Crystal record: Ti4S4SeTe3 (Pm)

Ti4S4SeTe3 was built from Mo4S4SeTe3 (Pm; itself made from MoS2 by substitution) by replacing Mo by Ti.

How was it computed?
VASP relaxed the cell in r2SCAN+D3(BJ), with PBE PAW potentials (S, Ti_sv, Se, Te), a 450 eV cutoff, Gaussian smearing of 0.1 eV. A copy was also relaxed with PBE+D3(BJ) (VASP).

Computing times, on virtual CPUs of a shared server
Method | k-points | Work | Runs | Total CPU time
r2SCAN+D3(BJ) (VASP) | 5×9×2 | 5 cells of 12 atoms, relaxed | 46 | 4.3 h
PBE+D3(BJ) (VASP) | 5×9×2 | 5 cells of 12 atoms, relaxed | 40 | 2.4 h
HSE06 (VASP) | 3×5×1 | 5 cells of 12 atoms, fixed geometry | 5 | 2.1 h
This crystal was computed as one of a series. A total includes any relaxation, mostly from another method's geometry, and further runs for band edges, spin states, other properties or references, whose cells and meshes can differ.

A machine-learned potential finds that this structure, once disturbed, distorts and gains at least 21 meV per atom. The formation energy's elemental references include the S8 molecule.

What does the calculation predict?
Formation energy (eV/atom): r2SCAN+D3(BJ) gives −1.127, PBE+D3(BJ) gives −0.993
Volume per atom (Å³): r2SCAN+D3(BJ) gives 23.37, PBE+D3(BJ) gives 22.05

It has no band gap in r2SCAN+D3(BJ), and the states at the Fermi level are mainly Ti d.

Where are the atoms?
The crystal is monoclinic (Pm). Its primitive cell in POSCAR format:
Ti4S4SeTe3
1.0
6.0273 0 -0.0182
0 3.4485 0
-0.3457 0 13.4947
S Se Ti Te
4 1 4 3
Direct
0.8805 0.5 0.1458
0.618 0 0.8566
0.3931 0 0.3454
0.1094 0.5 0.6534
0.1168 0.5 0.8817
0.786 0.5 0.76
0.7194 0 0.2444
0.2746 0 0.7585
0.2192 0.5 0.2473
0.9 0.5 0.3911
0.6016 0 0.6142
0.3814 0 0.1014